Relaxed structures: Ga2AlN3

Hydrostatic pressure was applied to Ga2AlN3. The atoms and the lattice relaxed at each pressure.

Ga2AlN3 (P3m1), at 3 GPa, relaxed in PBE (VASP):
{"group": "P3m1", "cell": {"a": 3.171, "c": 15.435}, "sites": [["Al", "1a", 0, 0, 0.8372], ["Al", "1b", "1/3", "2/3", 0.9976], ["Ga", "1a", 0, 0, 0.1625], ["Ga", "1a", 0, 0, 0.5019], ["Ga", "1b", "1/3", "2/3", 0.3323], ["Ga", "1b", "1/3", "2/3", 0.6715], ["N", "1a", 0, 0, 0.0346], ["N", "1a", 0, 0, 0.3744], ["N", "1a", 0, 0, 0.7143], ["N", "1b", "1/3", "2/3", 0.2048], ["N", "1b", "1/3", "2/3", 0.544], ["N", "1b", "1/3", "2/3", 0.8747]]}

Ga2AlN3 (P3m1), at 6 GPa, relaxed in PBE (VASP):
{"group": "P3m1", "cell": {"a": 3.155, "c": 15.355}, "sites": [["Al", "1a", 0, 0, 0.8372], ["Al", "1b", "1/3", "2/3", 0.9976], ["Ga", "1a", 0, 0, 0.1625], ["Ga", "1a", 0, 0, 0.5019], ["Ga", "1b", "1/3", "2/3", 0.3323], ["Ga", "1b", "1/3", "2/3", 0.6715], ["N", "1a", 0, 0, 0.0346], ["N", "1a", 0, 0, 0.3744], ["N", "1a", 0, 0, 0.7143], ["N", "1b", "1/3", "2/3", 0.2048], ["N", "1b", "1/3", "2/3", 0.544], ["N", "1b", "1/3", "2/3", 0.8747]]}

Ga2AlN3 (P3m1), at 12 GPa, relaxed in PBE (VASP):
{"group": "P3m1", "cell": {"a": 3.127, "c": 15.209}, "sites": [["Al", "1a", 0, 0, 0.8373], ["Al", "1b", "1/3", "2/3", 0.9977], ["Ga", "1a", 0, 0, 0.1624], ["Ga", "1a", 0, 0, 0.5019], ["Ga", "1b", "1/3", "2/3", 0.3323], ["Ga", "1b", "1/3", "2/3", 0.6715], ["N", "1a", 0, 0, 0.0346], ["N", "1a", 0, 0, 0.3744], ["N", "1a", 0, 0, 0.7143], ["N", "1b", "1/3", "2/3", 0.2048], ["N", "1b", "1/3", "2/3", 0.5441], ["N", "1b", "1/3", "2/3", 0.8747]]}
